Relaxed structures: GaCl3

Hydrostatic pressure was applied to GaCl3. The atoms and the lattice relaxed at each pressure.

GaCl3 (P-1), relaxed in r2SCAN+D3(BJ) (our DFT code) (doubtful):
{"group": "P-1", "cell": {"a": 6.799, "b": 6.878, "c": 6.88, "alpha": 61.2, "beta": 60.53, "gamma": 60.64}, "sites": [["Cl", "2i", 0.1952, 0.1792, 0.4349], ["Cl", "2i", 0.2395, 0.9978, 0.0024], ["Cl", "2i", 0.3195, 0.5524, 0.8034], ["Ga", "2i", 0.1594, 0.913, 0.7686]]}

GaCl3 (P-1), relaxed in rVV10 (our DFT code):
{"group": "P-1", "cell": {"a": 6.785, "b": 6.821, "c": 6.861, "alpha": 60.51, "beta": 60.58, "gamma": 60.52}, "sites": [["Cl", "2i", 0.1955, 0.1935, 0.4223], ["Cl", "2i", 0.2435, 0.9967, 0.0038], ["Cl", "2i", 0.3258, 0.5444, 0.7963], ["Ga", "2i", 0.1625, 0.9138, 0.7623]]}

GaCl3 (P-1), relaxed in LDA (CP2K):
{"group": "P-1", "cell": {"a": 6.536, "b": 6.65, "c": 6.715, "alpha": 60.58, "beta": 61.15, "gamma": 60.7}, "sites": [["Cl", "2i", 0.2037, 0.4155, 0.1843], ["Cl", "2i", 0.2464, 0.0039, 0.9972], ["Cl", "2i", 0.3239, 0.8057, 0.5399], ["Ga", "2i", 0.1649, 0.7642, 0.9089]]}

GaCl3 (P-1), at 1.5 GPa, relaxed in r2SCAN+D3(BJ) (our DFT code) (doubtful):
{"group": "P-1", "cell": {"a": 6.222, "b": 6.246, "c": 6.752, "alpha": 62.78, "beta": 62.81, "gamma": 61.04}, "sites": [["Cl", "2i", 0.0794, 0.7696, 0.2292], ["Cl", "2i", 0.253, 0.5705, 0.7414], ["Cl", "2i", 0.3952, 0.0951, 0.2614], ["Ga", "2i", 0.2544, 0.8568, 0.8229]]}

GaCl3 (P-1), at 1.5 GPa, relaxed in rVV10 (our DFT code):
{"group": "P-1", "cell": {"a": 6.211, "b": 6.219, "c": 6.749, "alpha": 62.8, "beta": 63.36, "gamma": 61.24}, "sites": [["Cl", "2i", 0.0843, 0.7651, 0.2325], ["Cl", "2i", 0.2536, 0.5606, 0.7413], ["Cl", "2i", 0.3887, 0.095, 0.2632], ["Ga", "2i", 0.2567, 0.8559, 0.8179]]}

GaCl3 (P-1), at 1.5 GPa, relaxed in HSE06+D3 (VASP):
{"group": "P-1", "cell": {"a": 6.303, "b": 6.324, "c": 6.815, "alpha": 63.6, "beta": 62.89, "gamma": 61.49}, "sites": [["Cl", "2i", 0.0727, 0.7761, 0.2264], ["Cl", "2i", 0.2486, 0.5798, 0.7372], ["Cl", "2i", 0.4023, 0.0996, 0.2551], ["Ga", "2i", 0.2521, 0.8547, 0.8275]]}

GaCl3 (P-1), at 3 GPa, relaxed in r2SCAN+D3(BJ) (our DFT code) (doubtful):
{"group": "P-1", "cell": {"a": 6.106, "b": 6.119, "c": 6.573, "alpha": 117.66, "beta": 90.33, "gamma": 119.11}, "sites": [["Cl", "2i", 0.0907, 0.0077, 0.7695], ["Cl", "2i", 0.2543, 0.6972, 0.2554], ["Cl", "2i", 0.3874, 0.6397, 0.7301], ["Ga", "2i", 0.2553, 0.3287, 0.1927]]}

GaCl3 (P-1), at 3 GPa, relaxed in rVV10 (our DFT code):
{"group": "P-1", "cell": {"a": 6.111, "b": 6.121, "c": 6.57, "alpha": 90.05, "beta": 117.56, "gamma": 119.1}, "sites": [["Cl", "2i", 0.0116, 0.0975, 0.7683], ["Cl", "2i", 0.2941, 0.7465, 0.7451], ["Cl", "2i", 0.3623, 0.6172, 0.2712], ["Ga", "2i", 0.3366, 0.256, 0.2034]]}

GaCl3 (P-1), at 3 GPa, relaxed in HSE06+D3 (VASP):
{"group": "P-1", "cell": {"a": 6.156, "b": 6.174, "c": 6.631, "alpha": 62.69, "beta": 62.82, "gamma": 61.17}, "sites": [["Cl", "2i", 0.084, 0.7669, 0.23], ["Cl", "2i", 0.2527, 0.5656, 0.7414], ["Cl", "2i", 0.3921, 0.0933, 0.265], ["Ga", "2i", 0.2545, 0.8611, 0.8139]]}
